SrCd2F6 (C2/m)

SrCd2F6 was built from SrZn2F6 (C2/m) by replacing Zn by Cd.

Method
r2SCAN: meta-GGA DFT (VASP), gave the structure
HSE06: hybrid DFT (VASP), at the r2SCAN geometry
PBEsol: plane-wave DFT (GPAW), relaxed for itself
SevenNet-0: machine-learned potential, relaxed for itself

Computing times, on virtual CPUs of a shared Intel Xeon server
Method | k-points | One run
r2SCAN (VASP) | 8×8×5 | not given
r2SCAN (GPAW) | 8×8×5 | 11 min on 8 CPUs
PBEsol (GPAW) | 8×8×5 | 3.5 min on 6 CPUs
GLLB-SC (GPAW) | 8×8×5 | 5.4 min on 4 CPUs
HSE06 (VASP) | 5×5×3 | not given
HSE03 (VASP) | 4×4×2 | not given
SevenNet-0 | n/a | under 1 s on 1 CPU
One run is the wall time to compute the 9-atom cell from scratch, at fixed geometry with those k-points, plus any analysis of its bands, orbitals and charges, which differs between methods. Semilocal runs correct the energies, forces and stresses of HSE03 (VASP) for a coarse k-mesh, and a single run's time leaves them out.

Structure
The crystal is monoclinic, C2/m (No. 12), with a = 11.521 Å, b = 4.186 Å, c = 7.591 Å, β = 121.9°. Its sites are F 4i (0.0175, 0, 0.692), 4i (0.2487, 0, 0.375), 4i (0.6377, 0, 0.077); Cd 4i (0.1778, 0, 0.616); Sr 2a (0, 0, 0). Sr has 8 F at 2.45 to 2.78 Å; Cd has 6 F at 2.17 to 2.36 Å.

Properties
Property | r2SCAN | HSE06 | PBEsol | SevenNet-0
Band gap (eV) | 4.37 | 5.78 | 3.70 | n/a
Formation energy (eV/atom) | −3.002 | n/a | −2.699 | −2.719
Volume per atom (Å³) | 17.27 | n/a | 17.06 | 18.10
Bulk modulus (GPa) | n/a | n/a | n/a | 41
Harmonic-mean electron mass (m_e) | 0.585 | n/a | 0.571 | n/a

In r2SCAN the gap is indirect; the valence edge is mainly F p and Cd d. GLLB-SC in the program GPAW disagrees on the band gap, giving 7.28 eV.

Stability
At 0 K, SevenNet-0 finds no imaginary vibration in a supercell of 72 atoms.